Monoclinic InGa3TeSeS2 from first principles

This crystal was modelled from Ga2SeS (C2/m; itself made from GaS by substitution) by replacing 50% of the Se by Te in an ordered pattern, then replacing 25% of the Ga by In in an ordered pattern.

Method
The geometry is from r2SCAN+D3(BJ) (our DFT code, 500 eV cutoff) under symmetry constraints. Values from the hybrid HSE06+D3(BJ) (our DFT code) and rVV10 (our DFT code) follow a separate relaxation.

Computing times, on virtual CPUs of a shared AMD EPYC server
Method | k-points | One run
r2SCAN+D3(BJ) (our DFT code) | 6×4×6 | 1.7 min on 1 CPU
rVV10 (our DFT code) | 6×4×6 | 79 s on 1 CPU
SCAN (VASP) | 6×4×6 | not given
revPBE0+SOC (our DFT code) | 4×2×4 | 5.2 min on 4 CPUs
HSE06+D3(BJ) (our DFT code) | 4×3×4 | 68 s on 2 CPUs
One run is the wall time to compute the 8-atom cell from scratch, at fixed geometry with those k-points, plus any analysis of its bands, orbitals and charges, which differs between methods. Semilocal runs correct the energies, forces and stresses of HSE06+D3(BJ) (our DFT code) for a coarse k-mesh, and a single run's time leaves them out.

Spin-orbit coupling is left out of the properties listed below, though the crystal holds Te. The formation energy's elemental references include the S8 molecule. HSE06+D3(BJ) (our DFT code): In tests on layered crystals, this functional made a layer's own lattice about 1% too small, and put the layers about 3% too close. The HSE06+D3(BJ) k-mesh is coarse, which can put its gap about 0.05 eV off.

Properties
Property | r2SCAN+D3(BJ) | HSE06+D3(BJ) | rVV10
Band gap (eV) | 1.05 | 1.37 | 0.21
Formation energy (eV/atom) | −0.631 | −0.612 | −0.527
Volume per atom (Å³) | 26.17 | 25.01 | 27.24
Bulk modulus (GPa) | n/a | 34 | 28

In r2SCAN+D3(BJ) the gap is direct; the valence edge is mainly S p, Se p and Te p. revPBE0 typically makes a semiconductor's gap 0.6 eV too wide. The hybrid revPBE0+SOC in our DFT code disagrees on the band gap, giving 2.10 eV.

Stability
At 0 K, r2SCAN+D3(BJ) finds no imaginary vibration at the zone centre. Its r2SCAN+D3(BJ) energy of mixing from Ga4TeSeS2 and In4TeSeS2 in the Cm structure is +21 meV/atom.

Structure
The crystal is monoclinic (Cm). Its primitive cell in fractional coordinates:
a, b, c = 3.839, 6.596, 8.541 Å; α, β, γ = 96.4°, 102.99°, 90°
S 0.14 0.3691 0.28
S 0.8608 0.6408 0.7216
In 0.4289 0.4861 0.8579
Ga 0.0745 0.0272 0.149
Ga 0.9259 0.9698 0.8518
Ga 0.5846 0.5196 0.1692
Te 0.3397 0.1053 0.6795
Se 0.6455 0.8821 0.2911